Hg5Be2Te7 (R-3m)

Hg5Be2Te7 was derived from Hg5Zn2Te7 (R-3m; itself made from HgTe by substitution) by replacing Zn by Be.

Structure relaxed by r2SCAN in the program VASP. Relaxed separately: PBEsol (VASP) and the machine-learned potential PET-OMat-S.

Computing times, on virtual CPUs of a shared Intel Xeon server
Method | k-points | One run
r2SCAN (VASP) | 9×9×9 | 9.9 min on 16 CPUs
PBEsol (VASP) | 9×9×9 | 3.7 min on 8 CPUs
PET-OMat-S | n/a | under 1 s on 1 CPU
One run is the wall time to compute the 14-atom cell from scratch, at fixed geometry with those k-points, plus any analysis of its bands, orbitals and charges, which differs between methods.

A machine-learned potential finds that this structure, once disturbed, distorts and gains at least 155 meV per atom. In a related crystal, the density of states within 0.4 eV of E_F still moved on a denser k-mesh. The density of states is a broadened average over interpolated bands, and can be 20% or more from the value at the Fermi level itself.

The crystal is trigonal (R-3m). Its primitive cell in extended XYZ format, in Å:
14
Lattice="2.0693 3.5842 0 -2.0693 3.5842 0 0 -2.3895 24.4749" pbc="T T T"
Be 0 2.389 1.647
Be 0 2.389 22.828
Te 0 2.389 6.705
Te 0 4.779 2.833
Te 0 0 0
Te 0 0 21.641
Te 0 2.389 17.77
Te 0 4.779 14.088
Te 0 0 10.387
Hg 0 4.779 8.549
Hg 0 0 4.906
Hg 0 4.779 19.568
Hg 0 0 15.926
Hg 0 2.389 12.237

At 0 K, PET-OMat-S finds it unstable, with imaginary vibration at the zone centre (down to 135i cm⁻¹). In r2SCAN it is unstable against its elements.

Property | r2SCAN | PBEsol | PET-OMat-S
Formation energy (eV/atom) | 0.036 | 0.013 | 0.066
Volume per atom (Å³) | 25.93 | 24.81 | 26.53
Density of states within 0.4 eV of E_F (states/eV per atom) | 0.46 | 0.47 | n/a

It has no band gap in r2SCAN, and the states at the Fermi level are mainly Te p.